Relaxed structures: Ba2LaBiO6

A uniaxial stress strained Ba2LaBiO6 along [010]. Positive strain is tensile. The atoms and the rest of the lattice relaxed, so that the only stress is the imposed one.

Ba2LaBiO6 (C2/m), relaxed in HSE06:
{"group": "C2/m", "cell": {"a": 10.674, "b": 6.188, "c": 6.24, "beta": 125.05}, "sites": [["Ba", "4i", 0.2474, 0, 0.7382], ["Bi", "2d", 0, 0.5, 0.5], ["La", "2a", 0, 0, 0], ["O", "4i", 0.2331, 0.5, 0.8109], ["O", "8j", 0.0433, 0.2621, 0.311]]}

Ba2LaBiO6 (C2/m), relaxed in HSE12:
{"group": "C2/m", "cell": {"a": 10.65, "b": 6.173, "c": 6.228, "beta": 125.05}, "sites": [["Ba", "4i", 0.2473, 0, 0.7383], ["Bi", "2d", 0, 0.5, 0.5], ["La", "2a", 0, 0, 0], ["O", "4i", 0.2326, 0.5, 0.8098], ["O", "8j", 0.043, 0.2626, 0.3112]]}

Ba2LaBiO6 (C2/m), -1.5% uniaxial strain along [010], relaxed in HSE06:
{"group": "C2/m", "cell": {"a": 10.7, "b": 6.095, "c": 6.278, "beta": 125.05}, "sites": [["Ba", "4i", 0.2458, 0, 0.7376], ["Bi", "2d", 0, 0.5, 0.5], ["La", "2a", 0, 0, 0], ["O", "4i", 0.2328, 0.5, 0.8106], ["O", "8j", 0.0438, 0.2605, 0.3125]]}

Ba2LaBiO6 (C2/m), -1.5% uniaxial strain along [010], relaxed in PBEsol:
{"group": "C2/m", "cell": {"a": 10.663, "b": 6.073, "c": 6.274, "beta": 125.04}, "sites": [["Ba", "4i", 0.2459, 0, 0.7369], ["Bi", "2d", 0, 0.5, 0.5], ["La", "2a", 0, 0, 0], ["O", "4i", 0.2349, 0.5, 0.817], ["O", "8j", 0.0468, 0.2581, 0.3135]]}

Ba2LaBiO6 (C2/m), -1.5% uniaxial strain along [010], relaxed in r2SCAN:
{"group": "C2/m", "cell": {"a": 10.742, "b": 6.111, "c": 6.309, "beta": 125.12}, "sites": [["Ba", "4i", 0.2461, 0, 0.7388], ["Bi", "2d", 0, 0.5, 0.5], ["La", "2a", 0, 0, 0], ["O", "4i", 0.2338, 0.5, 0.8111], ["O", "8j", 0.0434, 0.2598, 0.3115]]}

Ba2LaBiO6 (C2/m), -1.5% uniaxial strain along [010], relaxed in HSE12:
{"group": "C2/m", "cell": {"a": 10.677, "b": 6.08, "c": 6.266, "beta": 125.05}, "sites": [["Ba", "4i", 0.2458, 0, 0.7378], ["Bi", "2d", 0, 0.5, 0.5], ["La", "2a", 0, 0, 0], ["O", "4i", 0.2323, 0.5, 0.8096], ["O", "8j", 0.0435, 0.261, 0.3128]]}

Ba2LaBiO6 (C2/m), -3% uniaxial strain along [010], relaxed in HSE06:
{"group": "C2/m", "cell": {"a": 10.729, "b": 6.002, "c": 6.315, "beta": 125.04}, "sites": [["Ba", "4i", 0.2444, 0, 0.7372], ["Bi", "2d", 0, 0.5, 0.5], ["La", "2a", 0, 0, 0], ["O", "4i", 0.2326, 0.5, 0.8103], ["O", "8j", 0.0442, 0.259, 0.3139]]}

Ba2LaBiO6 (C2/m), -3% uniaxial strain along [010], relaxed in PBEsol:
{"group": "C2/m", "cell": {"a": 10.691, "b": 5.98, "c": 6.313, "beta": 125.05}, "sites": [["Ba", "4i", 0.2448, 0, 0.7369], ["Bi", "2d", 0, 0.5, 0.5], ["La", "2a", 0, 0, 0], ["O", "4i", 0.2347, 0.5, 0.8167], ["O", "8j", 0.0472, 0.2567, 0.3148]]}

Ba2LaBiO6 (C2/m), -3% uniaxial strain along [010], relaxed in r2SCAN:
{"group": "C2/m", "cell": {"a": 10.771, "b": 6.018, "c": 6.347, "beta": 125.12}, "sites": [["Ba", "4i", 0.2449, 0, 0.7386], ["Bi", "2d", 0, 0.5, 0.5], ["La", "2a", 0, 0, 0], ["O", "4i", 0.2335, 0.5, 0.8109], ["O", "8j", 0.0439, 0.2583, 0.3129]]}

Ba2LaBiO6 (C2/m), -3% uniaxial strain along [010], relaxed in HSE12:
{"group": "C2/m", "cell": {"a": 10.706, "b": 5.988, "c": 6.304, "beta": 125.04}, "sites": [["Ba", "4i", 0.2444, 0, 0.7374], ["Bi", "2d", 0, 0.5, 0.5], ["La", "2a", 0, 0, 0], ["O", "4i", 0.2321, 0.5, 0.8093], ["O", "8j", 0.0439, 0.2594, 0.3142]]}

Ba2LaBiO6 (C2/m), -4.5% uniaxial strain along [010], relaxed in HSE06:
{"group": "C2/m", "cell": {"a": 10.761, "b": 5.909, "c": 6.353, "beta": 125.03}, "sites": [["Ba", "4i", 0.2432, 0, 0.737], ["Bi", "2d", 0, 0.5, 0.5], ["La", "2a", 0, 0, 0], ["O", "4i", 0.2324, 0.5, 0.8099], ["O", "8j", 0.0445, 0.2575, 0.3152]]}

Ba2LaBiO6 (C2/m), -4.5% uniaxial strain along [010], relaxed in PBEsol:
{"group": "C2/m", "cell": {"a": 10.722, "b": 5.888, "c": 6.352, "beta": 125.05}, "sites": [["Ba", "4i", 0.2439, 0, 0.7371], ["Bi", "2d", 0, 0.5, 0.5], ["La", "2a", 0, 0, 0], ["O", "4i", 0.2345, 0.5, 0.8163], ["O", "8j", 0.0476, 0.2553, 0.316]]}

Ba2LaBiO6 (C2/m), -4.5% uniaxial strain along [010], relaxed in r2SCAN:
{"group": "C2/m", "cell": {"a": 10.801, "b": 5.925, "c": 6.386, "beta": 125.12}, "sites": [["Ba", "4i", 0.2439, 0, 0.7385], ["Bi", "2d", 0, 0.5, 0.5], ["La", "2a", 0, 0, 0], ["O", "4i", 0.2333, 0.5, 0.8107], ["O", "8j", 0.0444, 0.2568, 0.3143]]}

Ba2LaBiO6 (C2/m), -4.5% uniaxial strain along [010], relaxed in HSE12:
{"group": "C2/m", "cell": {"a": 10.737, "b": 5.895, "c": 6.342, "beta": 125.02}, "sites": [["Ba", "4i", 0.2432, 0, 0.7371], ["Bi", "2d", 0, 0.5, 0.5], ["La", "2a", 0, 0, 0], ["O", "4i", 0.2319, 0.5, 0.8089], ["O", "8j", 0.0443, 0.2579, 0.3155]]}

Ba2LaBiO6 (C2/m), -4.5% uniaxial strain along [010], other dimensions held, relaxed in HSE06:
{"group": "C2/m", "cell": {"a": 10.674, "b": 5.909, "c": 6.24, "beta": 125.05}, "sites": [["Ba", "4i", 0.2457, 0, 0.7395], ["Bi", "2d", 0, 0.5, 0.5], ["La", "2a", 0, 0, 0], ["O", "4i", 0.2328, 0.5, 0.8129], ["O", "8j", 0.0456, 0.2587, 0.315]]}

Ba2LaBiO6 (C2/m), -4.5% uniaxial strain along [010], other dimensions held, relaxed in PBEsol:
{"group": "C2/m", "cell": {"a": 10.638, "b": 5.888, "c": 6.235, "beta": 125.03}, "sites": [["Ba", "4i", 0.2462, 0, 0.7392], ["Bi", "2d", 0, 0.5, 0.5], ["La", "2a", 0, 0, 0], ["O", "4i", 0.2349, 0.5, 0.8187], ["O", "8j", 0.0486, 0.2565, 0.3159]]}

Ba2LaBiO6 (C2/m), -4.5% uniaxial strain along [010], other dimensions held, relaxed in r2SCAN:
{"group": "C2/m", "cell": {"a": 10.715, "b": 5.925, "c": 6.27, "beta": 125.11}, "sites": [["Ba", "4i", 0.2462, 0, 0.7406], ["Bi", "2d", 0, 0.5, 0.5], ["La", "2a", 0, 0, 0], ["O", "4i", 0.2336, 0.5, 0.8133], ["O", "8j", 0.0453, 0.258, 0.3141]]}

Ba2LaBiO6 (C2/m), -4.5% uniaxial strain along [010], other dimensions held, relaxed in HSE12:
{"group": "C2/m", "cell": {"a": 10.651, "b": 5.895, "c": 6.228, "beta": 125.05}, "sites": [["Ba", "4i", 0.2458, 0, 0.7396], ["Bi", "2d", 0, 0.5, 0.5], ["La", "2a", 0, 0, 0], ["O", "4i", 0.2323, 0.5, 0.812], ["O", "8j", 0.0453, 0.259, 0.3153]]}
